Hf2Pt2AlSb (I-42d)

The starting structure is a calculated one from the Open Quantum Materials Database.

Method
Our DFT code relaxed the cell in r2SCAN, with our DFT code's soft PAW datasets, plane waves to 500 eV, Gaussian smearing of 0.02 eV. That geometry also served for the hybrid HSE06 (VASP) and the hybrid HISS+SOC (our DFT code). A copy was also relaxed with PBEsol (our DFT code).

Computing times, on virtual CPUs of a shared AMD EPYC server
Method | k-points | One run
r2SCAN (our DFT code) | 5×5×5 | 2.1 min on 1 CPU
r2SCAN (VASP) | 5×5×5 | not given
PBEsol (our DFT code) | 5×5×5 | 1.8 min on 1 CPU
r2SCAN+D3(BJ) (our DFT code) | 5×5×5 | 58 s on 1 CPU
HSE06 (VASP) | 3×3×3 | not given
HISS+SOC (our DFT code) | 3×3×3 | 3.9 min on 8 CPUs
One run is the wall time to compute the 12-atom cell from scratch, at fixed geometry with those k-points, plus any analysis of its bands, orbitals and charges, which differs between methods. Semilocal runs correct the energies, forces and stresses of HSE06 (VASP) and HISS+SOC (our DFT code) for a coarse k-mesh, and a single run's time leaves them out.

HISS is a doubly range-separated hybrid on PBE, with exact exchange only at middle range. The HSE06 k-mesh is coarse, which can put its gap about 0.1 eV off.

Structure
The crystal is tetragonal (I-42d). Its primitive cell in extended XYZ format, in Å:
12
Lattice="3.1335 3.1335 6.2643 -3.1335 -3.1335 6.2643 3.1335 -3.1335 -6.2643" pbc="T T T"
Al 0 -3.134 3.132
Al 0 0 0
Sb 3.134 0 3.132
Sb 0 0 6.264
Hf 0 -3.134 6.209
Hf 0 -3.134 0.056
Hf 0 0 9.452
Hf 0 0 3.077
Pt 4.7 -1.5 -1.566
Pt 1.634 -1.567 7.83
Pt -1.567 -1.634 4.698
Pt 1.5 -1.567 1.566

Properties
Band gap (eV): r2SCAN gives 1.15, HSE06 gives 1.36, PBEsol gives 1.01, HISS+SOC gives 1.30
Formation energy (eV/atom): r2SCAN gives −1.115, PBEsol gives −0.989
Volume per atom (Å³): r2SCAN gives 20.50, PBEsol gives 20.19
Bulk modulus (GPa): PBEsol gives 152
Harmonic-mean electron mass (m_e): r2SCAN gives 0.737, HSE06 gives 0.652, PBEsol gives 0.732, HISS+SOC gives 0.650
Harmonic-mean hole mass (m_e): r2SCAN gives 0.53, HSE06 gives 0.51, HISS+SOC gives 0.41

In r2SCAN the gap is direct; the valence edge is mainly Hf d; the conduction edge is mainly Hf d and Pt d. HLE16 in the program VASP disagrees on the harmonic-mean hole mass, giving 0.84 m_e.

Stability
At 0 K, PBEsol finds no imaginary vibration at the zone centre.